Relaxed structures: Mg3BN3

In Mg3BN3, one N atom in 18 (4-fold site) was replaced by F or Ge. All runs used one cell of 42 atoms, in which the atoms and the lattice relaxed.

Mg3BN3 (P63/mmc), relaxed in r2SCAN (VASP):
{"group": "P6_3/mmc", "cell": {"a": 3.528, "c": 16.01}, "sites": [["B", "2a", 0, 0, 0], ["Mg", "2b", 0, 0, 0.25], ["Mg", "4f", "1/3", "2/3", 0.6228], ["N", "2d", "1/3", "2/3", 0.75], ["N", "4e", 0, 0, 0.0836]]}

F substituting for N (4-fold site) in Mg3BN3 (P63/mmc), 1 in 18, relaxed in r2SCAN (VASP):
42
Lattice="0 6.1562 -0.0784 -5.2973 -3.0781 0.0392 0 -0.2078 16.0618" pbc="T T T"
B -3.483 0.03 0.012
B -1.804 3.108 -0.027
N -3.449 -0.101 1.348
N -1.839 2.977 1.309
Mg -5.293 -1.188 1.825
F -5.293 2.557 1.87
Mg -3.455 1.857 2.023
Mg -1.833 4.935 1.984
N -5.293 -1.22 3.945
Mg -3.545 -0.173 4.023
N -3.493 1.864 4.039
Mg -5.293 2.876 4.003
Mg -1.743 2.905 3.984
N -1.795 4.942 4
Mg -5.293 -1.183 6.028
Mg -1.787 4.964 6.011
Mg -3.501 1.886 6.051
N -5.293 2.938 6.572
N -3.549 -0.155 6.717
N -1.739 2.923 6.678
B -5.293 2.959 7.909
B -1.743 2.947 8.018
B -3.545 -0.131 8.057
N -5.293 -3.183 9.325
N -3.53 -0.104 9.398
N -1.757 2.974 9.359
Mg -3.567 -2.17 10.006
Mg -1.721 0.908 9.967
Mg -5.293 0.987 9.974
Mg -3.534 -0.074 11.917
Mg -1.754 3.004 11.878
N -3.518 -2.117 12.035
N -5.293 0.955 12.01
N -1.77 0.961 11.996
Mg -5.293 -3.149 12.216
Mg -1.866 1.045 14.019
Mg -3.422 -2.033 14.058
Mg -5.293 0.916 14.062
N -5.293 -3.127 14.547
N -3.52 -0.02 14.745
N -1.768 3.058 14.706
B -5.293 -2.563 15.718

F substituting for N (4-fold site) in Mg3BN3 (P63/mmc), 1 in 18, relaxed in PBEsol (VASP):
42
Lattice="0 6.1639 -0.0727 -5.3072 -3.0819 0.0363 0 -0.1929 16.0791" pbc="T T T"
B -3.499 0.018 0.015
B -1.798 3.1 -0.021
N -1.837 2.981 1.322
N -3.461 -0.101 1.359
Mg -5.303 -1.191 1.829
F -5.303 2.588 1.843
Mg -3.464 1.866 2.019
Mg -1.834 4.948 1.983
N -5.303 -1.216 3.949
Mg -3.552 -0.168 4.018
N -3.502 1.874 4.042
Mg -5.303 2.887 4.024
Mg -1.746 2.914 3.982
N -1.796 4.956 4.005
Mg -5.303 -1.174 6.035
Mg -1.794 4.973 6.024
Mg -3.504 1.891 6.06
N -5.303 2.945 6.57
N -3.555 -0.151 6.721
N -1.743 2.931 6.685
B -5.303 2.971 7.914
B -1.746 2.958 8.032
B -3.551 -0.124 8.069
N -5.303 -3.175 9.332
N -3.537 -0.093 9.417
N -1.761 2.989 9.381
Mg -3.574 -2.163 10.013
Mg -1.724 0.919 9.976
Mg -5.303 0.999 9.983
Mg -3.541 -0.065 11.935
Mg -1.757 3.017 11.898
N -3.526 -2.112 12.049
N -5.303 0.967 12.025
N -1.772 0.97 12.012
Mg -5.303 -3.143 12.222
Mg -1.87 1.055 14.042
Mg -3.428 -2.027 14.078
Mg -5.303 0.926 14.082
N -5.303 -3.125 14.572
N -1.769 3.07 14.722
N -3.529 -0.012 14.759
B -5.303 -2.524 15.733

Ge substituting for N (4-fold site) in Mg3BN3 (P63/mmc), 1 in 18, spin-polarized, relaxed in r2SCAN (VASP):
{"group": "P31m", "cell": {"a": 6.18, "c": 16.327}, "sites": [["B", "1a", 0, 0, 0.5044], ["B", "1a", 0, 0, 0.9646], ["B", "2b", "1/3", "2/3", 0.4994], ["B", "2b", "1/3", "2/3", 0.9995], ["Ge", "1a", 0, 0, 0.0802], ["Mg", "1a", 0, 0, 0.2446], ["Mg", "1a", 0, 0, 0.7542], ["Mg", "2b", "1/3", "2/3", 0.2701], ["Mg", "2b", "1/3", "2/3", 0.7433], ["Mg", "3c", 0, 0.323, 0.3825], ["Mg", "3c", 0, 0.4002, 0.1329], ["Mg", "3c", 0, 0.6493, 0.872], ["Mg", "3c", 0, 0.6685, 0.6223], ["N", "1a", 0, 0, 0.4224], ["N", "1a", 0, 0, 0.5859], ["N", "1a", 0, 0, 0.8846], ["N", "2b", "1/3", "2/3", 0.0817], ["N", "2b", "1/3", "2/3", 0.4169], ["N", "2b", "1/3", "2/3", 0.5814], ["N", "2b", "1/3", "2/3", 0.9171], ["N", "3c", 0, 0.3397, 0.2577], ["N", "3c", 0, 0.6603, 0.7461]]}

Ge substituting for N (4-fold site) in Mg3BN3 (P63/mmc), 1 in 18, spin-polarized, relaxed in PBEsol (VASP):
{"group": "P31m", "cell": {"a": 6.186, "c": 16.359}, "sites": [["B", "1a", 0, 0, 0.5048], ["B", "1a", 0, 0, 0.9645], ["B", "2b", "1/3", "2/3", 0.4992], ["B", "2b", "1/3", "2/3", 0.9991], ["Ge", "1a", 0, 0, 0.0803], ["Mg", "1a", 0, 0, 0.2445], ["Mg", "1a", 0, 0, 0.7537], ["Mg", "2b", "1/3", "2/3", 0.2701], ["Mg", "2b", "1/3", "2/3", 0.7439], ["Mg", "3c", 0, 0.3226, 0.3827], ["Mg", "3c", 0, 0.4023, 0.1329], ["Mg", "3c", 0, 0.6499, 0.8723], ["Mg", "3c", 0, 0.6678, 0.6223], ["N", "1a", 0, 0, 0.4225], ["N", "1a", 0, 0, 0.5867], ["N", "1a", 0, 0, 0.8841], ["N", "2b", "1/3", "2/3", 0.0816], ["N", "2b", "1/3", "2/3", 0.4164], ["N", "2b", "1/3", "2/3", 0.5815], ["N", "2b", "1/3", "2/3", 0.9166], ["N", "3c", 0, 0.3393, 0.2576], ["N", "3c", 0, 0.6605, 0.7462]]}
